Computed properties of Pb2MgMoO6 (Fm-3m)

Pb2MgMoO6 was built from Sr2MgMoO6 (I4/m) by replacing Sr by Pb, then relaxing it anew from a structure of space group Fm-3m.

How was it computed?
We optimised the atoms and lattice with plane-wave PBE in GPAW, keeping the symmetry. We then ran the hybrid HSE06@PBE (GPAW) on the result. For comparison we relaxed it with revPBE+U (VASP; U = 3.5 eV on Mo d).

Computing times, on virtual CPUs of a shared server
Method | k-points | One run
PBE (GPAW) | 5×5×5 | 93 s on 2 CPUs
revPBE+U (VASP) | 5×5×5 | not given
LAK (VASP) | 5×5×5 | not given
HSE06@PBE (GPAW) | 3×3×3 | 2.1 min on 4 CPUs
One run is the wall time to compute the 10-atom cell from scratch, at fixed geometry with those k-points, plus any analysis of its bands, orbitals and charges, which differs between methods.

A machine-learned potential finds that this structure, once disturbed, distorts and gains at least 15 meV per atom. The HSE06@PBE k-mesh misses a band edge, which was reached by a step of 0.13 eV along the PBE bands. Spin-orbit coupling is left out of the properties listed below, though the crystal holds Pb.

Where are the atoms?
The crystal is cubic, Fm-3m (No. 225), with a = 8.023 Å. Its sites are O 24e (0, 0, 0.240); Mg 4b (0, 0, 1/2); Pb 8c (1/4, 1/4, 1/4); Mo 4a (0, 0, 0). Mg has 6 O at 2.08 Å; Mo has 6 O at 1.93 Å.

What is known of its stability?
At 0 K, the machine-learned potential MACE-MPA-0 finds it unstable, with imaginary vibration at the zone centre (down to 141i cm⁻¹). In PBE another structure, of space group C2/m, lies 14 meV/atom lower.

What does the calculation predict?
Band gap (eV): PBE gives 1.66, HSE06@PBE gives 3.45, revPBE+U gives 2.02
Formation energy (eV/atom): PBE gives −1.769
Volume per atom (Å³): PBE gives 12.91, revPBE+U gives 13.27
Harmonic-mean electron mass (m_e): PBE gives 0.911, revPBE+U gives 1.036
Harmonic-mean hole mass (m_e): PBE gives 0.47

In PBE the gap is indirect; the valence edge is mainly O p and Pb s; the conduction edge is mainly Mo d.